VMoS2Te2 (P-6m2)

VMoS2Te2 was derived from WMoS2Te2 (P-6m2; itself made from MoTe2 by substitution) by replacing W by V.

Method
The geometry is from rev-vdW-DF2 (VASP, 500 eV cutoff) under symmetry constraints.

Computing times, on virtual CPUs of a shared server
Method | k-points | One run
rev-vdW-DF2 (VASP) | 13×13×3 | 4.1 min on 2 CPUs
One run is the wall time to compute the 6-atom cell from scratch, at fixed geometry with those k-points, plus any analysis of its bands, orbitals and charges, which differs between methods.

The density of states is a broadened average over interpolated bands, and can be 20% or more from the value at the Fermi level itself. The formation energy's elemental references include the S8 molecule. Bulk VMoS2Te2 was computed with parallel spins. At its relaxed geometry under rev-vdW-DF2, one antiparallel start ends within 15 meV per magnetic atom, so the true order is left open.

Structure
The crystal is hexagonal (P-6m2). Its primitive cell in POSCAR format:
VMoS2Te2
1.0
3.3403 0 0
-1.6701 2.8927 0
0 0 12.7979
S Mo Te V
2 1 2 1
Direct
0 0 0.3882
0 0 0.6118
0 0 0
0.3333 0.6667 0.8508
0.3333 0.6667 0.1492
0.3333 0.6667 0.5

Properties
Method | Formation energy (eV/atom) | Spin moment per atom (μB) | Volume per atom (Å³) | Density of states at E_F (states/eV per atom)
rev-vdW-DF2 | −0.593 | 0.09 | 20.61 | 0.67

It has no band gap in rev-vdW-DF2.